Relaxed structures: GaAl5N6

In GaAl5N6, every Ga atom was replaced by B, Sc or In. Each began in the structure of GaAl5N6, and the atoms and the lattice relaxed within its symmetry.

GaAl5N6 (R3), relaxed in PBEsol (GPAW):
{"group": "R3", "cell": {"a": 5.435, "c": 15.139}, "sites": [["Al", "3a", 0, 0, 0.1659], ["Al", "3a", 0, 0, 0.5009], ["Al", "9b", 0.0004, 0.3315, 0.3331], ["Ga", "3a", 0, 0, 0.8334], ["N", "3a", 0, 0, 0.2921], ["N", "3a", 0, 0, 0.6276], ["N", "3a", 0, 0, 0.964], ["N", "9b", 0.0112, 0.3348, 0.1256]]}

BAl5N6 (R3), relaxed in PBE (VASP):
{"group": "R3", "cell": {"a": 5.269, "c": 14.622}, "sites": [["Al", "3a", 0, 0, 0.5049], ["Al", "3a", 0, 0, 0.829], ["Al", "9b", 0.0113, 0.3359, 0.0009], ["B", "3a", 0, 0, 0.1655], ["N", "3a", 0, 0, 0.0516], ["N", "3a", 0, 0, 0.3782], ["N", "3a", 0, 0, 0.6995], ["N", "9b", 0.0417, 0.3664, 0.8695]]}

InAl5N6 (R3), held on the lattice of GaAl5N6, relaxed in PBE (VASP):
{"group": "R3", "cell": {"a": 5.442, "c": 15.182}, "sites": [["Al", "3a", 0, 0, 0.1643], ["Al", "3a", 0, 0, 0.5033], ["Al", "9b", 0.0087, 0.3388, 0.0003], ["In", "3a", 0, 0, 0.831], ["N", "3a", 0, 0, 0.2894], ["N", "3a", 0, 0, 0.6305], ["N", "3a", 0, 0, 0.9697], ["N", "9b", 0.0376, 0.3379, 0.1236]]}

InAl5N6 (R3), held on the lattice of GaAl5N6, relaxed in PBEsol (GPAW):
{"group": "R3", "cell": {"a": 5.435, "c": 15.139}, "sites": [["Al", "3a", 0, 0, 0.1642], ["Al", "3a", 0, 0, 0.5033], ["Al", "9b", 0.0082, 0.3388, 0.0002], ["In", "3a", 0, 0, 0.8312], ["N", "3a", 0, 0, 0.2895], ["N", "3a", 0, 0, 0.6305], ["N", "3a", 0, 0, 0.9694], ["N", "9b", 0.0352, 0.3379, 0.1238]]}
